Crystal record: Ta3B2S (P63/mmc)

The starting structure is a calculated one from the Open Quantum Materials Database.

Structure relaxed by PBEsol in our DFT code. Relaxed separately: the machine-learned potential MACE-MPA-0.

Computing times, on virtual CPUs of a shared AMD EPYC server
Method | k-points | One run
PBEsol (our DFT code) | 10×10×2 | 17 s on 1 CPU
r2SCAN (our DFT code) | 10×10×2 | 42 s on 1 CPU
MS1 (VASP) | 10×10×2 | not given
HSE06 (our DFT code) | 10×10×2 | 49 s on 4 CPUs
MACE-MPA-0 | n/a | under 1 s on 1 CPU
One run is the wall time to compute the 12-atom cell from scratch, at fixed geometry with those k-points, plus any analysis of its bands, orbitals and charges, which differs between methods.

The formation energy's elemental references include the S8 molecule. The resistivity is only the part that phonons cause in a perfect, ordered crystal, by the Boltzmann equation with harmonic phonons and no thermal expansion. In tests, half of 74 compounds measured 1.1 to 2 times r2SCAN's value, or 1.2 to 2.1 times PBEsol's, in part from their defects. A quarter measured more, carbides often several times as much, and a few about a third less than was computed. Spin-orbit coupling is left out, and can matter with Ta: in tests with Ta, W, Re, Ir and Pt, leaving it out put the resistivity 4 to 36% low. The mean over directions is the inverse of the mean conductivity, and is near a polycrystal's value.

The crystal is hexagonal, P63/mmc (No. 194), with a = 3.296 Å, c = 16.668 Å. Its sites are B 4f (2/3, 1/3, 0.0774); S 2b (0, 0, 1/4); Ta 2a (0, 0, 0), 4f (1/3, 2/3, 0.1466).

Formation energy (eV/atom): PBEsol gives −0.818, MACE-MPA-0 gives −0.779
Volume per atom (Å³): PBEsol gives 13.06, MACE-MPA-0 gives 13.18
Resistivity from phonons at 300 K (mean over directions), in μΩ cm: PBEsol gives 23.0
Bulk modulus (GPa): PBEsol gives 224, MACE-MPA-0 gives 240

It has no band gap in PBEsol, and the states at the Fermi level are mainly Ta d. It has none in HSE06 either.

At 0 K, PBEsol finds no imaginary vibration in a supercell of 600 atoms.